Monoclinic Zr2Se3Te from first principles

The starting structure is a calculated one from the Alexandria database (agm005691943).

Structure relaxed by HSE06+D3 in the program VASP. Also run on that structure: r2SCAN (our DFT code) and MS-B86bl (VASP). Relaxed separately: r2SCAN+D3(BJ) (our DFT code).

Computing times, on virtual CPUs of a shared AMD EPYC server
Method | k-points | One run
HSE06+D3 (VASP) | 3×3×3 | not given
r2SCAN+D3(BJ) (our DFT code) | 8×8×8 | 1.7 min on 4 CPUs
r2SCAN (our DFT code) | 8×8×8 | 80 s on 8 CPUs
MS-B86bl (VASP) | 8×8×8 | not given
One run is the wall time to compute the 12-atom cell from scratch, at fixed geometry with those k-points, plus any analysis of its bands, orbitals and charges, which differs between methods. Semilocal runs correct the energies, forces and stresses of HSE06+D3 (VASP) for a coarse k-mesh, and a single run's time leaves them out.

Spin-orbit coupling is left out of the properties listed below, though the crystal holds Te. HSE06+D3 (VASP): In tests on layered crystals, this functional mostly had a layer's own lattice within 1%, but put the layers 2 to 3% too far apart. MS-B86bl is a meta-GGA “made simple”, meant for molecules on metals. MS-B86bl typically makes a semiconductor's gap 0.8 eV too narrow. The HSE06+D3 k-mesh is coarse, which can put its gap about 0.1 eV off. The density of states is a broadened average over interpolated bands, and can be 20% or more from the value at the Fermi level itself.

The crystal is monoclinic (C2/m). Its primitive cell in extended XYZ format, in Å:
12
Lattice="0 -3.834 0 -7.2966 1.917 0.1429 -1.5414 1.917 -11.7595" pbc="T T T"
Se -8.243 0 -8.888
Se -0.595 0 -2.729
Se -3.553 0 -11.536
Se -5.285 0 -0.081
Se -6.435 0 -5.564
Se -2.403 0 -6.053
Zr -5.924 0 -10.231
Zr -2.914 0 -1.386
Zr -1.464 -1.917 -4.41
Zr -7.374 1.917 -7.206
Te -4.098 -1.917 -3.212
Te -4.74 1.917 -8.404

Property | Method and value
Band gap (eV) | HSE06+D3 gives 0.42, r2SCAN+D3(BJ) gives 0.11, r2SCAN gives 0.12, MS-B86bl gives 0.00
Formation energy (eV/atom) | r2SCAN+D3(BJ) gives −1.443
Volume per atom (Å³) | HSE06+D3 gives 27.48, r2SCAN+D3(BJ) gives 27.13
Density of states within 0.4 eV of E_F (states/eV per atom) | MS-B86bl gives 0.16

In HSE06+D3 the valence edge is mainly Te p and Se p.